Relaxed structures: PtPd3Ge4

Biaxial strain was applied to PtPd3Ge4 in the (001) plane. Positive strain is tensile. Indices refer to the conventional cell of the ordered crystal (Pm). The atoms and the rest of the lattice relaxed, so that the only stress is the imposed one.

PtPd3Ge4 (Pm), -1% biaxial strain in the (001) plane, relaxed in PBEsol (VASP):
{"group": "Pm", "cell": {"a": 5.662, "b": 3.584, "c": 6.233, "beta": 90.01}, "sites": [["Ge", "1a", 0.1851, 0, 0.4183], ["Ge", "1a", 0.6835, 0, 0.0812], ["Ge", "1b", 0.3144, 0.5, 0.9187], ["Ge", "1b", 0.8173, 0.5, 0.5813], ["Pd", "1a", 0.5047, 0, 0.6875], ["Pd", "1b", 0.4958, 0.5, 0.3104], ["Pd", "1b", 0.9953, 0.5, 0.1919], ["Pt", "1a", 0.0038, 0, 0.8107]]}

PtPd3Ge4 (Pm), -2% biaxial strain in the (001) plane, relaxed in PBEsol (VASP):
{"group": "Pm", "cell": {"a": 5.605, "b": 3.547, "c": 6.311, "beta": 90.01}, "sites": [["Ge", "1a", 0.1845, 0, 0.4203], ["Ge", "1a", 0.6825, 0, 0.0789], ["Ge", "1b", 0.3156, 0.5, 0.9211], ["Ge", "1b", 0.8179, 0.5, 0.5792], ["Pd", "1a", 0.5044, 0, 0.6874], ["Pd", "1b", 0.496, 0.5, 0.3106], ["Pd", "1b", 0.9955, 0.5, 0.1919], ["Pt", "1a", 0.0036, 0, 0.8106]]}

PtPd3Ge4 (Pm), -3% biaxial strain in the (001) plane, relaxed in PBEsol (VASP):
{"group": "Pm", "cell": {"a": 5.548, "b": 3.511, "c": 6.391, "beta": 90.0}, "sites": [["Ge", "1a", 0.1839, 0, 0.4222], ["Ge", "1a", 0.6815, 0, 0.0766], ["Ge", "1b", 0.3166, 0.5, 0.9235], ["Ge", "1b", 0.8185, 0.5, 0.5771], ["Pd", "1a", 0.504, 0, 0.6873], ["Pd", "1b", 0.4964, 0.5, 0.3108], ["Pd", "1b", 0.9958, 0.5, 0.1919], ["Pt", "1a", 0.0032, 0, 0.8106]]}

PtPd3Ge4 (Pm), -3% biaxial strain in the (001) plane, other dimensions held, relaxed in PBEsol (VASP):
{"group": "Pm", "cell": {"a": 5.548, "b": 3.511, "c": 6.156, "beta": 90.02}, "sites": [["Ge", "1a", 0.1809, 0, 0.4193], ["Ge", "1a", 0.6789, 0, 0.0802], ["Ge", "1b", 0.3201, 0.5, 0.9206], ["Ge", "1b", 0.8207, 0.5, 0.5794], ["Pd", "1a", 0.5073, 0, 0.6853], ["Pd", "1b", 0.4928, 0.5, 0.3128], ["Pd", "1b", 0.9928, 0.5, 0.1894], ["Pt", "1a", 0.0066, 0, 0.8129]]}
